Relaxed structures: YScIn2N4

In YScIn2N4, every Y atom was replaced by Al or Ga. Each began in the structure of YScIn2N4, and the atoms and the lattice relaxed within its symmetry.

AlScIn2N4 (I-4m2), unstable to distortion according to a learned potential, relaxed in PBEsol (VASP):
{"group": "I-4m2", "cell": {"a": 4.506, "c": 8.896}, "sites": [["Al", "2c", 0, 0.5, 0.25], ["In", "2a", 0, 0, 0], ["In", "2d", 0, 0.5, 0.75], ["N", "4e", 0, 0, 0.2537], ["N", "4f", 0, 0.5, 0.0238], ["Sc", "2b", 0, 0, 0.5]]}

GaScIn2N4 (I-4m2), unstable to distortion according to a learned potential, relaxed in r2SCAN (VASP):
{"group": "I-4m2", "cell": {"a": 4.568, "c": 8.941}, "sites": [["Ga", "2c", 0, 0.5, 0.25], ["In", "2a", 0, 0, 0], ["In", "2d", 0, 0.5, 0.75], ["N", "4e", 0, 0, 0.2528], ["N", "4f", 0, 0.5, 0.0168], ["Sc", "2b", 0, 0, 0.5]]}
